Relaxed structures: Ta2W3C5

One point defect at a time was put into Ta2W3C5: C vacancy (site 3 of 3); Ta vacancy; W vacancy (site 2 of 2). The perfect cell has 30 atoms. Its lattice was held, and the atoms relaxed.

Ta2W3C5 (Amm2), relaxed in PBEsol:
{"group": "Amm2", "cell": {"a": 2.84, "b": 14.729, "c": 5.101}, "sites": [["C", "2a", 0, 0, 0.6744], ["C", "4d", 0, 0.1, 0.1589], ["C", "4d", 0, 0.2025, 0.671], ["Ta", "4e", 0.5, 0.1009, 0.5009], ["W", "2b", 0.5, 0, 0.997], ["W", "4e", 0.5, 0.2001, 0.0002]]}

A neutral C vacancy (site 3 of 3) in Ta2W3C5 (Amm2), 30-atom cell, relaxed in r2SCAN:
29
Lattice="-2.8474 0 5.1309 -5.6948 0 -5.1309 -2.8474 -7.4065 -2.5654" pbc="T T T"
C -7.117 -4.407 -6.014
Ta -8.543 -5.915 -5.131
Ta -5.692 -5.907 -5.125
W -5.695 -0.008 -5.103
C -7.099 -2.996 -3.452
C -4.272 -0.022 -3.455
C -9.97 -5.927 -3.371
C -7.116 -5.926 -3.368
C -4.27 -5.898 -3.375
W -5.724 -4.464 -2.561
W -8.541 -4.44 -2.573
Ta -5.727 -1.471 -2.556
C -7.122 -7.403 -0.886
C -4.268 -7.404 -0.878
C -7.116 -4.396 -0.856
C -4.273 -4.394 -0.912
C -7.116 -1.498 -0.798
C -4.273 -1.497 -0.846
C -1.423 -1.476 -0.825
Ta -5.696 -5.898 -0.001
W -8.571 -2.967 -0.03
W -5.667 -2.966 -0.035
W -2.848 -2.963 -0.006
W -5.695 -0.01 0.017
W -2.848 -0.002 0.023
C -4.292 -3.003 1.69
W -5.666 -4.468 2.571
Ta -5.662 -1.467 2.57
Ta -2.845 -1.497 2.554

A neutral C vacancy (site 3 of 3) in Ta2W3C5 (Amm2), 30-atom cell, relaxed in PBEsol:
29
Lattice="-2.8402 0 5.101 -5.6802 0 -5.101 -2.8401 -7.3645 -2.5505" pbc="T T T"
C -7.099 -4.381 -5.979
Ta -8.521 -5.881 -5.101
Ta -5.678 -5.874 -5.096
W -5.681 -0.008 -5.077
C -4.26 -5.868 -3.353
C -7.084 -2.982 -3.431
C -4.261 -0.018 -3.435
C -9.944 -5.894 -3.35
C -7.098 -5.892 -3.347
W -8.519 -4.414 -2.558
W -5.707 -4.434 -2.548
Ta -5.708 -1.467 -2.544
C -7.104 -7.36 -0.882
C -4.257 -7.362 -0.874
C -7.098 -4.371 -0.855
C -4.262 -4.37 -0.907
C -7.097 -1.49 -0.795
C -4.262 -1.486 -0.838
C -1.421 -1.469 -0.819
Ta -5.681 -5.868 0
W -8.546 -2.949 -0.026
W -5.655 -2.949 -0.03
W -2.841 -2.947 -0.005
W -5.68 -0.009 0.015
W -2.841 -0.003 0.021
C -4.277 -2.987 1.679
Ta -2.838 -1.487 2.541
W -5.654 -4.438 2.554
Ta -5.654 -1.463 2.553

A neutral Ta vacancy in Ta2W3C5 (Amm2), 30-atom cell, relaxed in r2SCAN:
29
Lattice="-2.8474 0 5.1309 -5.6948 0 -5.1309 -2.8474 -7.4065 -2.5654" pbc="T T T"
W -8.548 -7.377 -7.65
C -7.066 -7.303 -6.088
C -7.119 -4.416 -6.007
Ta -8.544 -5.96 -5.17
Ta -5.694 -5.921 -5.107
W -5.699 -2.991 -5.108
C -7.167 -3.084 -3.505
C -4.209 -3.099 -3.51
C -9.962 -5.94 -3.386
C -7.136 -5.916 -3.371
C -4.273 -5.918 -3.386
W -5.695 -7.398 -2.569
W -8.54 -4.447 -2.57
W -5.698 -4.397 -2.61
Ta -2.894 -1.502 -2.591
W -2.849 -4.434 -2.542
C -4.319 -7.311 -0.957
C -7.115 -4.394 -0.889
C -4.289 -4.413 -0.873
C -1.414 -1.484 -0.843
C -7.205 -1.477 -0.674
C -4.222 -1.476 -0.653
Ta -5.692 -5.909 -0.004
W -2.849 -2.982 -0.028
W -5.7 -2.897 -0.02
W -5.702 -0.054 0.023
C -4.274 -2.982 1.697
C -4.271 -0.022 1.699
Ta -2.732 -1.502 2.562

A neutral Ta vacancy in Ta2W3C5 (Amm2), 30-atom cell, relaxed in PBEsol:
29
Lattice="-2.8402 0 5.101 -5.6802 0 -5.101 -2.8401 -7.3645 -2.5505" pbc="T T T"
W -8.527 -7.341 -7.608
C -7.052 -7.264 -6.056
C -7.102 -4.391 -5.969
Ta -8.522 -5.933 -5.133
Ta -5.678 -5.887 -5.079
W -5.684 -2.968 -5.075
C -7.146 -3.071 -3.485
C -4.202 -3.081 -3.491
C -9.938 -5.903 -3.361
C -4.263 -5.883 -3.362
C -7.112 -5.88 -3.348
W -5.681 -7.357 -2.554
W -8.519 -4.423 -2.551
W -5.683 -4.369 -2.587
Ta -2.889 -1.489 -2.572
W -2.841 -4.41 -2.529
C -4.303 -7.271 -0.951
C -7.099 -4.37 -0.881
C -4.272 -4.391 -0.865
C -1.412 -1.476 -0.843
C -7.176 -1.469 -0.678
C -4.218 -1.468 -0.661
Ta -5.677 -5.875 0
W -2.843 -2.961 -0.024
W -5.684 -2.887 -0.025
W -5.686 -0.05 0.012
C -4.262 -2.963 1.687
C -4.26 -0.025 1.686
Ta -2.737 -1.489 2.546

A neutral W vacancy (site 2 of 2) in Ta2W3C5 (Amm2), 30-atom cell, relaxed in r2SCAN:
29
Lattice="-2.8474 0 5.1309 -5.6948 0 -5.1309 -2.8474 -7.4065 -2.5654" pbc="T T T"
C -7.179 -4.498 -6.077
C -7.141 -7.402 -6.022
Ta -8.533 -5.914 -5.129
C -9.965 -5.929 -3.39
C -7.096 -5.907 -3.385
C -4.296 -5.926 -3.372
C -7.219 -3.021 -3.307
C -4.219 -3.028 -3.318
W -8.542 -4.477 -2.557
Ta -5.7 -1.585 -2.608
W -5.7 -4.417 -2.545
C -7.054 -4.487 -0.939
C -4.267 -4.404 -0.852
C -1.495 -1.352 -0.869
C -7.026 -1.326 -0.899
C -4.277 -1.506 -0.816
Ta -8.535 -5.853 -0.06
Ta -5.688 -5.91 0.028
W -5.721 -2.973 -0.018
W -2.793 -2.961 0.004
W -5.697 -0.019 0.039
W -2.844 -0.007 0.03
C -4.254 -3.004 1.672
C -4.273 -0.009 1.696
C -1.414 -0.008 1.656
W -5.7 -7.405 2.534
Ta -5.704 -1.493 2.532
W -5.689 -4.439 2.565
Ta -2.857 -1.469 2.623

A neutral W vacancy (site 2 of 2) in Ta2W3C5 (Amm2), 30-atom cell, relaxed in PBEsol:
29
Lattice="-2.8402 0 5.101 -5.6802 0 -5.101 -2.8401 -7.3645 -2.5505" pbc="T T T"
C -7.116 -7.356 -5.987
C -7.157 -4.468 -6.041
Ta -8.514 -5.886 -5.097
C -9.941 -5.896 -3.368
C -7.082 -5.876 -3.361
C -4.28 -5.894 -3.35
C -7.191 -3.004 -3.299
C -4.211 -3.01 -3.305
Ta -5.684 -1.565 -2.598
W -8.521 -4.447 -2.539
W -5.684 -4.391 -2.538
C -7.041 -4.458 -0.935
C -4.256 -4.376 -0.85
C -1.485 -1.351 -0.858
C -7.017 -1.332 -0.886
C -4.264 -1.496 -0.81
Ta -5.675 -5.878 0.023
Ta -8.515 -5.818 -0.048
W -5.708 -2.951 -0.019
W -2.787 -2.944 0.002
W -5.68 -0.014 0.032
W -2.839 -0.002 0.029
C -4.245 -2.987 1.658
C -4.262 -0.008 1.686
C -1.414 -0.011 1.651
W -5.676 -4.417 2.548
Ta -5.688 -1.481 2.52
Ta -2.849 -1.469 2.611
W -2.844 -0.005 5.076
